Computed properties of SnCdSeTe (R3m)

This crystal was derived from SnGeSeTe (R3m; itself made from GeSe by substitution) by replacing Ge by Cd.

Our DFT code relaxed the cell in rVV10, with our DFT code's soft PAW datasets, plane waves to 420 eV, Gaussian smearing of 0.1 eV. That geometry also served for r2SCAN (VASP) and all-electron LDA (FLEUR).

Computing times, on virtual CPUs of a shared Intel Xeon (Granite Rapids) server
Method | k-points | One run
rVV10 (our DFT code) | 10×10×10 | 3.1 min on 1 CPU
LDA (FLEUR) | 10×10×10 | not given
r2SCAN (VASP) | 10×10×10 | not given
One run is the wall time to compute the 4-atom cell from scratch, at fixed geometry with those k-points, plus any analysis of its bands, orbitals and charges, which differs between methods.

The density of states is a broadened average over interpolated bands, and can be 20% or more from the value at the Fermi level itself. The Fermi velocity is from interpolated bands, which at times puts it 10 to 20% too low. The geometry comes from the rVV10 functional, which tends to make lattice constants too large, by up to about 3%.

Property | Method and value
Formation energy (eV/atom) | rVV10 gives −0.371
Volume per atom (Å³) | rVV10 gives 28.81
Density of states at E_F (states/eV per atom) | rVV10 gives 0.15, r2SCAN gives 0.07, LDA gives 0.16
Highest phonon at Γ (cm⁻¹) | rVV10 gives 124
Mean Fermi velocity (10⁵ m/s) | LDA gives 4.7

It has no band gap in rVV10. Local-orbital LDA in the program CP2K disagrees on the volume per atom, giving 26.05 Å³.

At 0 K, rVV10 finds no imaginary vibration at the zone centre.

The crystal is trigonal (R3m). Its primitive cell in extended XYZ format, in Å:
4
Lattice="-4.3532 0 0 2.1766 -3.77 0 2.1766 1.2567 7.0216" pbc="T T T"
Cd -2.177 -1.257 3.363
Se 0 -2.513 1.89
Sn 0 0 0.096
Te 0 0 5.184